Computed properties of AgPtAs (F-43m)

This crystal was modelled from MgPtAs (F-43m) by replacing Mg by Ag.

The geometry is from r2SCAN (our DFT code, 500 eV cutoff) under symmetry constraints. Values from the hybrid HSE06 (our DFT code) follow a separate relaxation.

Computing times, on virtual CPUs of a shared AMD EPYC server
Method | k-points | One run
r2SCAN (our DFT code) | 10×10×10 | 21 s on 1 CPU
SCAN (VASP) | 10×10×10 | not given
HSE06 (our DFT code) | 8×8×8 | 45 s on 2 CPUs
HSE03+SOC (our DFT code) | 8×8×8 | 2.6 min on 8 CPUs
One run is the wall time to compute the 3-atom cell from scratch, at fixed geometry with those k-points, plus any analysis of its bands, orbitals and charges, which differs between methods.

A machine-learned potential finds that this structure, once disturbed, distorts and gains at least 108 meV per atom. The plasma energy is the unscreened one, from the bands' slopes on the Fermi surface, which was sampled on a fine grid of its own, and not on the k-mesh. It is not the plasmon's energy, which is shifted by transitions between bands. Among metals that have been measured, Drude fits to optical data mostly come within 10% of such values for simple and noble metals. They are up to about 40% lower for transition metals and their compounds, and lower still for strongly correlated ones. Spin-orbit coupling can matter with Pt: in tests on metals with 5d elements, it lowered the plasma energy by 5% typically and 17% at most. The product ρλ of resistivity and mean free path follows from the Fermi surface alone, which was sampled on a fine grid of its own, and not on the k-mesh. It assumes one mean free path λ for all electrons, and gives neither ρ nor λ by itself. The smaller it is, the less resistivity a thin film's or wire's surfaces add. As a guide to real films it is rough: among metals that have been measured, fits to resistivity against thickness match it for some, and are larger for most, at times tenfold. Spin-orbit coupling can matter with Pt: in tests on W and Pt, it raised ρλ by 10 to 25%. HSE06 tends to make a metal's bands too wide and its moments too large, so a GGA is often nearer to measurement.

Property | Method and value
Formation energy (eV/atom) | r2SCAN gives 0.023, HSE06 gives 0.007
Volume per atom (Å³) | r2SCAN gives 19.21, HSE06 gives 19.15
Drude plasma energy (mean over directions), in eV | r2SCAN gives 5.94
Resistivity times mean free path, ρλ (mean over directions), in 10⁻¹⁶ Ω m² | r2SCAN gives 10.5

It has no band gap in r2SCAN, and the states at the Fermi level are mainly As p and Pt d. It has none in HSE06 or HSE03+SOC either.

At 0 K, r2SCAN finds no imaginary vibration at the zone centre, though PBEsol in our DFT code finds almost no stiffness against one strain. In r2SCAN it is unstable against its elements.

The crystal is cubic (F-43m). Its primitive cell in extended XYZ format, in Å:
3
Lattice="0 3.0659 3.0659 3.0659 0 3.0659 3.0659 3.0659 0" pbc="T T T"
Ag 0 0 0
As 3.066 3.066 3.066
Pt 4.599 4.599 4.599